Relaxed structures from a DFT study of interstitial Li in TeO2 (P41212)

They can include metastable forms and reference structures, such as a clean host or a free molecule. Learned potentials proposed many of the starting structures, and made any amorphous part.

A periodic cell (LiO64Te32, charge -1), relaxed in r2SCAN:
97
Lattice="0 9.6885 -7.7035 9.6885 0 -7.7035 -9.6885 0 -7.7035" pbc="T T T"
O -1.448 8.971 -20.57
O 1.06 7.905 -19.817
Te -0.231 9.522 -19.255
O -1.74 6.011 -18.735
O 4.213 8.466 -17.855
O -0.698 8.436 -17.786
Te 2.585 7.176 -17.383
Te -2.252 7.079 -17.264
O 1.256 5.599 -16.951
O -3.599 5.5 -16.817
O 3.687 6.623 -15.958
O -1.136 6.466 -15.896
O -5.981 6.63 -15.85
Te 0.34 4.911 -15.45
Te 0.118 0.121 -15.395
Te -4.68 4.942 -15.377
Te -4.581 9.639 -15.449
O 2.059 3.789 -15.168
O -3.079 3.648 -14.924
O -3.043 8.43 -14.907
O -7.951 8.455 -14.948
O 1.761 8.533 -14.938
O 6.517 8.493 -14.87
Te 3.431 2.952 -14.036
O -4.112 6.04 -13.963
O 5.48 6.008 -14.038
O 0.793 6.073 -14.049
O 0.609 1.116 -13.945
Te -2.53 2.524 -13.498
Te -7.454 7.373 -13.485
Te 2.306 7.43 -13.508
Te 7.028 7.372 -13.465
Te -2.485 7.351 -13.393
O -1.183 4.01 -12.991
O -6.128 4.182 -13.004
O 3.542 9.063 -12.977
O -1.303 9.017 -12.949
O -6.235 9.087 -12.923
Li 1.87 1.409 -12.581
O 3.209 4.379 -12.614
O 5.756 3.134 -12.315
O -3.761 7.969 -12.154
O -3.666 3.111 -12.108
O 5.843 7.838 -12.068
O 1.141 7.966 -12.128
O 1.002 2.788 -11.622
Te 0.033 4.374 -11.564
Te -4.965 4.7 -11.608
Te 9.53 4.72 -11.558
Te -4.991 9.57 -11.591
Te -0.093 9.579 -11.602
Te 4.677 9.557 -11.557
Te 4.636 4.846 -11.459
O -1.718 6.266 -11.246
O -1.705 1.234 -11.05
O -6.545 6.077 -11.103
O 3.104 1.195 -11.023
O 3.17 6.15 -10.942
O -5.533 3.59 -10.211
O 4.181 3.649 -10.083
O 9.037 3.604 -10.131
O -0.564 8.519 -10.144
O 4.129 8.514 -10.079
O -0.949 3.779 -10.025
Te -7.175 2.254 -9.664
Te -2.219 7.22 -9.733
Te -2.312 2.294 -9.603
Te 2.533 2.336 -9.629
Te 7.407 2.278 -9.625
Te 2.544 7.197 -9.511
O -3.499 0.522 -9.157
O -3.428 5.644 -9.246
O -8.409 0.694 -9.1
O 1.255 0.702 -9.138
O 6.127 0.706 -9.104
O 1.332 5.507 -9.115
O -5.965 1.69 -8.325
O -1.062 6.641 -8.314
O -1.159 1.743 -8.214
O 3.694 1.748 -8.231
O 8.54 1.766 -8.217
Te -4.621 5.012 -7.887
Te 0.093 5.042 -7.769
Te 0.142 0.144 -7.731
Te 4.941 0.173 -7.724
O -3.013 3.682 -7.326
O 1.712 3.672 -7.21
O -4.099 1.178 -6.395
O 0.663 1.239 -6.296
O 5.476 1.261 -6.293
O 0.66 6.098 -6.306
Te -2.576 2.622 -5.812
Te 2.263 2.577 -5.803
O -1.368 4.203 -5.223
O 1.109 3.105 -4.406
O -1.743 1.195 -3.36
O 3.08 1.158 -3.394

A periodic cell (LiO32Te16, charge -1), relaxed in r2SCAN:
49
Lattice="-9.6885 0 0 0 -9.6885 0 -4.8443 -4.8443 7.7035" pbc="T T T"
Te -4.714 -4.591 0.049
Te -9.616 -9.551 0.055
Te -4.699 -9.438 0.182
O -7.878 -5.998 0.416
O -3.121 -5.896 0.507
O -3.12 -1.196 0.485
O -7.957 -1.166 0.652
O -9.047 -8.349 1.396
O -8.958 -3.609 1.369
O -3.944 -8.287 1.542
O -4.118 -3.572 1.525
Te -7.336 -7.142 1.802
Te -2.434 -7.012 1.899
Te -2.487 -2.311 1.874
Te -7.38 -2.396 2.009
O -10.748 -10.499 2.249
O -5.995 -10.474 2.439
O -5.944 -5.586 2.351
O -10.86 -5.317 2.406
O -8.38 -6.485 3.205
O -3.486 -11.42 3.377
O -3.498 -6.437 3.364
O -8.378 -11.559 3.469
Te -10.138 -9.61 3.828
Te -4.925 -5.032 3.842
Te -9.656 -4.945 3.788
Te -4.946 -9.974 3.905
O -11.689 -8.611 3.931
O -6.604 -8.72 4.456
O -6.698 -3.984 4.46
O -11.334 -3.878 4.626
Li -3.514 -7.722 4.87
O -10.108 -6.416 4.899
O -5.327 -6.345 5.142
O -5.49 -11.254 5.167
O -10.497 -10.905 5.205
Te -7.188 -12.356 5.712
Te -11.934 -12.22 5.803
Te -7.108 -7.465 5.757
O -13.452 -9.088 6.173
O -8.466 -8.896 6.312
Te -11.511 -6.32 6.339
O -8.567 -4.177 6.322
O -13.27 -4.183 6.397
O -6.093 -12.901 7.179
O -10.843 -12.649 7.313
O -6.057 -7.947 7.254
O -10.777 -7.785 7.378
Te -14.407 -9.571 7.662

A periodic cell (LiO64Te32, charge -1), relaxed in r2SCAN:
97
Lattice="0 9.6885 -7.7035 9.6885 0 -7.7035 -9.6885 0 -7.7035" pbc="T T T"
O -1.068 8.749 -20.775
O 1.442 7.966 -19.557
Te 4.741 9.592 -19.211
O -1.72 6.025 -18.697
O 4.183 8.37 -17.875
O -0.848 8.52 -17.814
Te 2.511 7.203 -17.427
Te -2.326 7.158 -17.316
O 1.187 5.589 -16.851
O -3.592 5.474 -16.832
O -1.208 6.61 -15.883
O 3.586 6.647 -15.907
Te -4.669 4.934 -15.393
Te 0.096 5.016 -15.436
Te 4.802 5.115 -15.368
O 1.789 3.719 -14.963
O -3.078 3.698 -14.897
O -3.072 8.547 -14.895
O 6.592 8.542 -14.89
O 1.633 8.566 -14.905
O -7.884 8.638 -14.792
O 0.664 1.346 -13.999
O -4.13 6.126 -14.021
O 0.653 6.103 -13.999
O 5.374 6.198 -13.958
Te 2.358 2.55 -13.606
Te -2.498 2.538 -13.493
Te -2.56 7.405 -13.494
Te 2.243 7.435 -13.548
Te 7.143 7.382 -13.506
Te -7.307 7.469 -13.377
O 3.678 4.133 -13.041
O -6.07 4.218 -12.968
O -1.174 4.183 -13.045
O -1.225 9.032 -12.982
O 3.604 8.981 -13.024
O -6.001 9.124 -12.97
O 1.321 3.175 -12.166
O -3.634 3.136 -12.113
O -3.639 7.941 -12.052
O 1.18 7.951 -12.073
O 6.085 7.978 -12.054
O 6.006 3.076 -12.019
Te 0.01 4.633 -11.655
Te 4.718 4.674 -11.559
Te 4.687 9.449 -11.552
Te -0.116 9.53 -11.55
Te -0.501 0.057 -11.532
O -2.094 1.013 -11.48
Te -4.962 4.703 -11.532
Te 9.551 4.722 -11.499
O 3.126 1.127 -10.977
O 2.998 5.84 -11.045
O -6.572 5.9 -10.942
O -1.707 5.755 -10.801
Li -3.536 1.944 -10.517
O -0.471 3.199 -10.515
O -5.405 3.415 -10.219
O 4.137 8.23 -10.238
O -0.633 8.321 -10.182
O 4.218 3.537 -10.143
O 9.031 3.555 -10.106
Te -7.152 2.233 -9.632
Te 2.586 2.3 -9.604
Te 7.424 2.259 -9.609
Te 2.533 7.024 -9.648
Te -2.22 7.114 -9.604
O -3.738 0.619 -9.174
O -8.433 0.672 -9.1
O 6.079 0.663 -9.112
O 1.233 0.79 -9.056
Te -1.886 3.428 -9.083
O 1.157 5.479 -9.08
O -3.663 5.594 -9.019
O -6.077 1.743 -8.161
O 8.514 1.706 -8.2
O 3.691 1.766 -8.172
O 3.644 6.505 -8.238
O -1.167 6.677 -8.085
O -1.072 2.034 -7.965
Te -4.72 0.121 -7.717
Te 4.988 0.143 -7.673
Te 0.069 0.334 -7.657
Te -9.484 0.099 -7.634
Te 0.161 5.074 -7.527
O 1.772 3.687 -7.16
O -3.144 3.735 -7.086
O -4.146 1.289 -6.314
O 5.549 1.266 -6.274
O 0.743 1.27 -6.159
O 0.803 6.271 -6.168
Te -2.587 2.515 -5.753
Te 2.325 2.586 -5.736
O -1.253 4.159 -5.191
O 1.238 3.14 -4.302
O 3.058 1.044 -3.29
O -1.736 1.106 -3.303

A periodic cell (LiO32Te16, charge +1), relaxed in HSE06:
49
Lattice="-9.6885 0 0 0 -9.6885 0 -4.8443 -4.8443 7.7035" pbc="T T T"
O -8.063 -6.076 0.507
O -3.045 -1.174 0.458
O -8.02 -1.145 0.507
O -3.317 -6.082 0.625
Li -5.044 -6.961 1.005
O -9.164 -8.462 1.415
O -4.105 -8.524 1.383
O -8.998 -3.598 1.385
O -4.213 -3.471 1.36
Te -7.661 -7.227 1.923
Te -7.461 -2.258 1.902
Te -2.584 -2.266 1.933
Te -2.448 -7.062 1.958
O -6.175 -10.35 2.414
O -6.009 -5.728 2.374
O -11.022 -5.426 2.421
O -10.996 -10.4 2.453
O -8.576 -11.468 3.331
O -3.734 -11.424 3.299
O -8.669 -6.596 3.338
O -3.615 -6.66 3.372
Te -9.852 -9.867 3.833
Te -5.025 -9.85 3.802
Te -4.974 -5.033 3.763
Te -9.891 -4.924 3.861
O -11.407 -8.499 4.329
O -6.582 -8.482 4.316
O -6.57 -3.732 4.266
O -11.419 -3.615 4.38
O -5.58 -10.956 5.211
O -5.452 -6.078 5.241
O -10.471 -6.045 5.23
O -10.365 -10.903 5.298
Te -7.102 -12.32 5.691
Te -12.025 -7.389 5.691
Te -7.061 -7.359 5.725
Te -11.938 -12.233 5.834
O -8.417 -4.229 6.218
O -13.213 -9.028 6.275
O -8.379 -8.911 6.26
O -13.218 -4.126 6.328
O -6.002 -12.825 7.115
O -10.851 -7.852 7.119
O -5.949 -7.912 7.132
O -10.792 -12.764 7.226
Te -14.422 -14.413 7.623
Te -14.396 -9.497 7.648
Te -9.593 -9.325 7.598
Te -9.447 -14.493 7.671

A periodic cell (LiO32Te16, net moment 1 μB), relaxed in HSE06:
49
Lattice="-9.6885 0 0 0 -9.6885 0 -4.8443 -4.8443 7.7035" pbc="T T T"
Te -9.494 -9.508 0.009
Te -4.684 -9.5 0.022
Te -9.096 -4.466 0.054
O -7.769 -5.939 0.487
O -3.023 -5.884 0.485
O -8.086 -1.206 0.635
O -3.123 -1.103 0.56
O -4.108 -8.322 1.342
O -8.968 -8.334 1.374
O -4.244 -3.5 1.403
Te -2.502 -7.021 1.89
O -8.962 -3.61 1.87
Te -7.375 -7.092 1.951
Te -2.625 -2.228 1.97
Te -7.432 -2.252 2.058
O -10.881 -10.426 2.442
O -6.136 -10.265 2.442
O -6.078 -5.505 2.457
O -10.996 -5.45 2.474
O -8.538 -6.509 3.278
O -3.68 -6.543 3.289
O -3.725 -11.355 3.38
O -8.428 -11.35 3.534
Te -9.817 -9.79 3.846
Te -4.924 -4.956 3.805
Te -5.047 -9.742 3.876
Te -9.853 -4.941 3.863
O -11.337 -8.365 4.152
O -6.629 -8.33 4.287
O -6.552 -3.663 4.324
O -11.423 -3.572 4.329
O -10.427 -10.797 5.297
O -5.745 -10.757 5.286
O -10.427 -6.062 5.259
O -5.463 -6.031 5.259
Te -11.998 -7.455 5.646
Te -7.084 -7.204 5.716
Te -7.176 -12.352 5.762
Te -11.952 -12.22 5.786
O -13.117 -9.147 5.902
O -8.411 -8.923 6.316
O -13.178 -4.166 6.326
O -8.373 -4.246 6.282
Li -6.781 -9.761 6.906
O -10.764 -12.762 7.127
O -5.971 -12.797 7.119
O -10.887 -7.984 7.095
O -6.044 -7.952 7.061
Te -9.614 -9.434 7.666

A periodic cell (LiO32Te16, charge -1), relaxed in HSE06:
49
Lattice="-9.6885 0 0 0 -9.6885 0 -4.8443 -4.8443 7.7035" pbc="T T T"
Te -9.526 -9.481 0.011
Te -4.685 -9.486 0.008
Te -8.975 -4.304 0.102
O -7.75 -5.913 0.507
O -2.967 -5.887 0.507
O -3.134 -1.086 0.581
O -8.163 -1.133 0.724
O -4.129 -8.303 1.327
O -9.014 -8.281 1.366
O -4.232 -3.509 1.355
Te -7.395 -7.081 1.948
Te -2.472 -7.019 1.923
Te -2.612 -2.251 1.946
O -9.111 -3.571 1.999
Te -7.525 -2.296 2.062
O -10.86 -10.447 2.427
O -6.147 -10.375 2.45
O -11.025 -5.459 2.522
O -6.084 -5.498 2.463
O -3.691 -6.559 3.301
O -8.533 -6.504 3.294
O -3.703 -11.394 3.372
O -8.427 -11.342 3.592
Te -9.81 -9.786 3.83
Te -5.031 -9.782 3.839
Te -4.933 -4.962 3.81
Te -9.884 -4.941 3.927
O -11.286 -8.324 4.064
O -6.603 -8.338 4.293
O -6.551 -3.633 4.311
O -11.438 -3.533 4.325
O -10.452 -10.758 5.294
O -5.721 -10.785 5.271
O -10.496 -6.041 5.284
O -5.494 -6.015 5.257
O -13.118 -9.278 5.644
Te -12.082 -7.63 5.629
Te -7.162 -12.294 5.745
Te -7.105 -7.233 5.712
Te -11.981 -12.196 5.787
O -8.317 -8.997 6.313
O -13.188 -4.153 6.339
O -8.362 -4.227 6.291
O -10.798 -8.1 6.953
O -5.969 -12.763 7.101
O -10.77 -12.745 7.101
Li -6.619 -9.737 7.065
O -6.047 -7.86 7.093
Te -9.569 -9.488 7.634

A periodic cell (LiO32Te16, net moment 1 μB), relaxed in HSE06:
49
Lattice="-9.6885 0 0 0 -9.6885 0 -4.8443 -4.8443 7.7035" pbc="T T T"
Te -4.652 -9.628 0.002
O -7.984 -1.091 0.542
O -3.184 -6.056 0.626
O -8.024 -5.992 0.55
O -3.189 -1.206 0.564
Li -4.992 -6.792 0.809
O -9.073 -3.509 1.343
O -9.164 -8.396 1.382
O -4.139 -8.434 1.359
O -4.393 -3.424 1.755
Te -7.589 -7.203 1.904
Te -7.44 -2.282 1.88
Te -2.425 -7.096 1.962
Te -2.676 -2.321 2.013
O -10.98 -10.454 2.414
O -6.027 -10.438 2.376
O -5.974 -5.778 2.393
O -10.944 -5.476 2.413
O -8.485 -11.442 3.337
O -8.587 -6.577 3.342
O -3.545 -6.65 3.397
O -3.592 -11.356 3.511
Te -9.85 -9.876 3.808
Te -5.009 -9.834 3.824
Te -4.964 -5.065 3.799
Te -9.867 -4.94 3.865
O -6.553 -8.429 4.139
O -6.577 -3.742 4.284
O -11.412 -8.556 4.392
O -11.446 -3.693 4.385
O -10.357 -11.01 5.201
O -5.646 -10.896 5.228
O -10.418 -6.091 5.214
O -5.478 -6.136 5.246
Te -7.166 -7.448 5.617
Te -7.139 -12.33 5.694
Te -12 -7.392 5.718
Te -11.927 -12.21 5.785
O -8.512 -8.977 5.785
O -13.246 -8.988 6.293
O -8.422 -4.249 6.256
O -13.232 -4.122 6.327
O -6.115 -8.095 7.04
O -6.017 -12.833 7.103
O -10.794 -12.733 7.193
O -10.848 -7.784 7.18
Te -14.417 -14.397 7.639
Te -9.37 -9.103 7.622
Te -14.419 -9.509 7.658

A periodic cell (LiO32Te16, charge +1), relaxed in DD-RSH-CAM:
49
Lattice="-9.6885 0 0 0 -9.6885 0 -4.8443 -4.8443 7.7035" pbc="T T T"
O -8.077 -6.043 0.542
O -8.032 -1.113 0.542
O -3.051 -1.139 0.497
O -3.336 -6.057 0.656
Li -5.059 -6.943 0.987
O -4.195 -3.441 1.329
O -4.117 -8.487 1.353
O -9.16 -8.432 1.382
O -8.997 -3.561 1.356
Te -7.681 -7.212 1.911
Te -7.484 -2.234 1.903
Te -2.601 -2.242 1.935
Te -2.469 -7.035 1.962
O -6.195 -10.368 2.442
O -6.02 -5.742 2.388
O -11.044 -5.435 2.445
O -11.016 -10.407 2.481
O -8.601 -11.451 3.301
O -3.753 -11.406 3.269
O -8.689 -6.583 3.303
O -3.626 -6.66 3.356
Te -9.87 -9.885 3.833
Te -5.053 -9.876 3.806
Te -4.987 -5.064 3.76
Te -9.915 -4.951 3.86
O -6.58 -8.52 4.346
O -6.554 -3.768 4.293
O -11.401 -8.525 4.362
O -11.405 -3.65 4.415
O -5.589 -10.995 5.178
O -10.477 -6.077 5.198
O -5.464 -6.117 5.205
O -10.374 -10.933 5.263
Te -7.083 -12.347 5.684
Te -11.997 -7.414 5.699
Te -7.038 -7.383 5.721
Te -11.915 -12.251 5.833
O -13.187 -9.007 6.316
O -8.365 -8.894 6.295
O -8.389 -4.222 6.252
O -13.192 -4.114 6.357
O -5.974 -12.848 7.075
O -10.822 -7.855 7.096
O -5.926 -7.924 7.102
O -10.773 -12.759 7.204
Te -14.396 -14.388 7.625
Te -9.58 -9.302 7.602
Te -9.425 -14.475 7.677
Te -14.38 -9.476 7.652

A periodic cell (LiO32Te16, net moment 1 μB), relaxed in DD-RSH-CAM:
49
Lattice="-9.6885 0 0 0 -9.6885 0 -4.8443 -4.8443 7.7035" pbc="T T T"
Te -9.476 -9.482 0.008
Te -4.661 -9.473 0.026
Te -9.077 -4.463 0.058
O -7.772 -5.901 0.522
O -3.004 -5.856 0.502
O -3.137 -1.068 0.596
O -8.105 -1.163 0.681
O -8.958 -8.294 1.335
O -4.096 -8.284 1.31
O -4.232 -3.479 1.371
O -8.952 -3.585 1.845
Te -7.399 -7.067 1.95
Te -2.519 -6.988 1.89
Te -2.654 -2.205 1.97
Te -7.469 -2.243 2.056
O -10.911 -10.443 2.468
O -6.157 -10.27 2.472
O -11.01 -5.46 2.5
O -6.112 -5.509 2.487
O -8.562 -6.494 3.25
O -3.702 -6.509 3.251
O -3.752 -11.34 3.355
O -8.46 -11.352 3.511
Te -9.843 -9.823 3.843
Te -4.955 -4.974 3.804
Te -5.082 -9.759 3.872
Te -9.88 -4.963 3.877
O -11.331 -8.403 4.18
O -6.63 -8.348 4.293
O -6.548 -3.679 4.352
O -11.417 -3.602 4.357
O -10.434 -6.086 5.231
O -5.48 -6.057 5.226
O -10.442 -10.833 5.268
O -5.759 -10.768 5.272
Te -11.98 -7.509 5.66
Te -7.065 -7.225 5.7
Te -7.16 -12.369 5.771
Te -11.933 -12.246 5.786
O -13.045 -9.176 5.955
O -8.387 -8.931 6.332
O -8.35 -4.231 6.313
O -13.156 -4.162 6.355
Li -6.768 -9.76 6.913
O -6.031 -7.962 7.019
O -10.74 -12.771 7.096
O -5.944 -12.803 7.087
O -10.828 -7.991 7.057
Te -9.585 -9.416 7.662

A periodic cell (LiO32Te16, charge -1), relaxed in DD-RSH-CAM:
49
Lattice="-9.6885 0 0 0 -9.6885 0 -4.8443 -4.8443 7.7035" pbc="T T T"
Te -4.657 -9.456 0.006
Te -9.513 -9.443 0.016
Te -8.971 -4.31 0.109
O -7.757 -5.875 0.541
O -2.947 -5.851 0.531
O -3.141 -1.054 0.607
O -8.207 -1.099 0.781
O -4.105 -8.266 1.29
O -9.011 -8.235 1.334
O -4.229 -3.485 1.315
Te -7.421 -7.056 1.948
Te -2.487 -6.985 1.928
Te -2.646 -2.226 1.943
O -9.087 -3.552 1.964
Te -7.552 -2.269 2.066
O -10.881 -10.479 2.453
O -6.169 -10.352 2.471
O -6.107 -5.512 2.49
O -11.028 -5.476 2.552
O -3.74 -11.384 3.341
O -8.547 -6.49 3.279
O -3.713 -6.527 3.263
O -8.445 -11.348 3.584
Te -9.833 -9.814 3.828
Te -5.059 -9.794 3.843
Te -4.957 -4.981 3.811
Te -9.902 -4.961 3.94
O -11.27 -8.356 4.079
O -6.595 -8.354 4.303
O -6.541 -3.65 4.335
O -11.429 -3.563 4.351
O -5.743 -10.797 5.247
O -5.511 -6.039 5.229
O -10.465 -10.783 5.271
O -10.485 -6.05 5.283
Te -12.071 -7.705 5.637
Te -7.143 -12.309 5.741
O -13.063 -9.34 5.67
Te -7.095 -7.253 5.701
Te -11.954 -12.217 5.785
O -8.302 -8.997 6.324
O -8.337 -4.21 6.313
O -13.161 -4.148 6.378
O -10.77 -8.143 6.916
O -5.941 -12.757 7.07
O -10.742 -12.747 7.074
Li -6.63 -9.724 7.07
O -6.045 -7.877 7.059
Te -9.539 -9.477 7.629

A periodic cell (LiO32Te16, net moment 1 μB), relaxed in DD-RSH-CAM:
49
Lattice="-9.6885 0 0 0 -9.6885 0 -4.8443 -4.8443 7.7035" pbc="T T T"
Te -4.629 -9.599 0.006
O -8.032 -5.967 0.581
O -3.202 -1.161 0.605
O -7.996 -1.063 0.572
O -3.191 -6.043 0.661
Li -4.992 -6.777 0.798
O -4.145 -8.403 1.335
O -9.063 -3.483 1.312
O -9.15 -8.371 1.356
O -4.396 -3.383 1.708
Te -7.603 -7.185 1.898
Te -7.465 -2.252 1.883
Te -2.44 -7.079 1.974
Te -2.721 -2.3 2.012
O -10.999 -10.46 2.446
O -6.056 -10.45 2.402
O -5.992 -5.789 2.407
O -10.964 -5.489 2.444
O -8.514 -11.433 3.313
O -8.6 -6.57 3.314
O -3.562 -6.65 3.383
O -3.624 -11.35 3.49
Te -9.874 -9.897 3.8
Te -5.04 -9.858 3.826
Te -4.98 -5.099 3.798
Te -9.882 -4.968 3.866
O -6.56 -8.464 4.156
O -6.561 -3.769 4.307
O -11.403 -8.577 4.421
O -11.419 -3.718 4.419
O -10.368 -11.029 5.173
O -5.662 -10.927 5.201
O -5.485 -6.16 5.212
O -10.424 -6.122 5.184
Te -7.153 -7.487 5.613
Te -7.113 -12.358 5.691
Te -11.979 -7.413 5.723
Te -11.898 -12.227 5.782
O -8.501 -8.964 5.815
O -13.212 -8.977 6.33
O -8.394 -4.241 6.29
O -13.199 -4.108 6.357
O -6.078 -8.117 6.998
O -5.984 -12.847 7.069
O -10.82 -7.785 7.15
O -10.766 -12.72 7.17
Te -14.388 -14.368 7.64
Te -9.383 -9.099 7.617
Te -14.395 -9.49 7.659

A periodic cell (LiO32Te16, charge -1), relaxed in r2SCAN:
49
Lattice="-9.6885 0 0 0 -9.6885 0 -4.8443 -4.8443 7.7035" pbc="T T T"
Te -9.544 -9.495 0.009
Te -4.708 -9.507 0.01
Te -9.003 -4.334 0.097
O -7.735 -5.923 0.499
O -2.968 -5.891 0.509
O -3.124 -1.089 0.576
O -8.148 -1.132 0.716
O -4.142 -8.307 1.327
O -9.028 -8.281 1.368
O -4.244 -3.511 1.363
Te -7.376 -7.103 1.949
Te -2.456 -7.041 1.921
Te -2.599 -2.265 1.947
O -9.121 -3.563 1.996
Te -7.497 -2.298 2.059
O -10.855 -10.434 2.425
O -6.143 -10.354 2.443
O -11.026 -5.452 2.519
O -6.082 -5.491 2.461
O -3.693 -6.576 3.304
O -8.531 -6.515 3.294
O -3.703 -11.404 3.377
O -8.418 -11.346 3.595
Te -9.79 -9.765 3.83
Te -5.009 -9.762 3.841
Te -4.914 -4.946 3.809
Te -9.869 -4.925 3.923
O -11.288 -8.311 4.066
O -6.612 -8.334 4.295
O -6.565 -3.636 4.307
O -11.444 -3.531 4.317
O -10.442 -10.753 5.298
O -5.712 -10.781 5.272
O -10.484 -6.032 5.298
O -5.484 -6.017 5.258
O -13.111 -9.291 5.643
Te -12.089 -7.603 5.638
Te -7.181 -12.28 5.745
Te -7.13 -7.213 5.718
Te -11.998 -12.183 5.784
O -8.324 -9.007 6.309
O -13.189 -4.169 6.332
O -8.365 -4.238 6.292
O -10.796 -8.086 6.963
O -5.969 -12.752 7.102
O -10.772 -12.736 7.101
Li -6.631 -9.746 7.06
O -6.051 -7.861 7.094
Te -9.584 -9.507 7.64

A periodic cell (LiO32Te16, charge -1), relaxed in r2SCAN:
49
Lattice="-9.6885 0 0 0 -9.6885 0 -4.8443 -4.8443 7.7035" pbc="T T T"
Te -9.551 -9.486 0.005
Te -4.71 -9.503 0.008
Te -8.992 -4.316 0.095
O -7.738 -5.901 0.509
O -2.944 -5.88 0.507
O -3.121 -1.084 0.574
O -8.17 -1.127 0.737
O -4.136 -8.296 1.316
O -9.032 -8.265 1.361
O -4.246 -3.511 1.351
Te -2.447 -7.037 1.919
Te -2.601 -2.264 1.941
Te -7.377 -7.098 1.952
O -9.102 -3.568 1.992
Te -7.498 -2.295 2.061
O -10.854 -10.442 2.427
O -6.147 -10.334 2.435
O -11.013 -5.457 2.529
O -6.084 -5.488 2.463
O -3.691 -6.567 3.293
O -8.527 -6.516 3.305
O -3.713 -11.405 3.364
O -8.417 -11.359 3.603
Te -9.794 -9.768 3.831
Te -5.013 -9.757 3.833
Te -4.915 -4.947 3.811
Te -9.871 -4.928 3.946
O -11.281 -8.313 4.074
O -6.615 -8.332 4.286
O -6.565 -3.631 4.308
O -11.448 -3.534 4.318
O -10.444 -10.756 5.298
O -5.72 -10.771 5.266
O -10.475 -6.027 5.323
O -5.487 -6.023 5.256
O -13.085 -9.339 5.634
Te -7.184 -12.272 5.744
Te -12.103 -7.644 5.657
Te -7.136 -7.215 5.713
Te -12.002 -12.181 5.781
O -8.332 -9.017 6.298
O -13.187 -4.176 6.335
O -8.364 -4.236 6.29
O -10.794 -8.107 6.966
O -10.775 -12.728 7.099
O -5.964 -12.743 7.095
Li -6.638 -9.737 7.063
O -6.064 -7.87 7.087
Te -9.579 -9.525 7.64
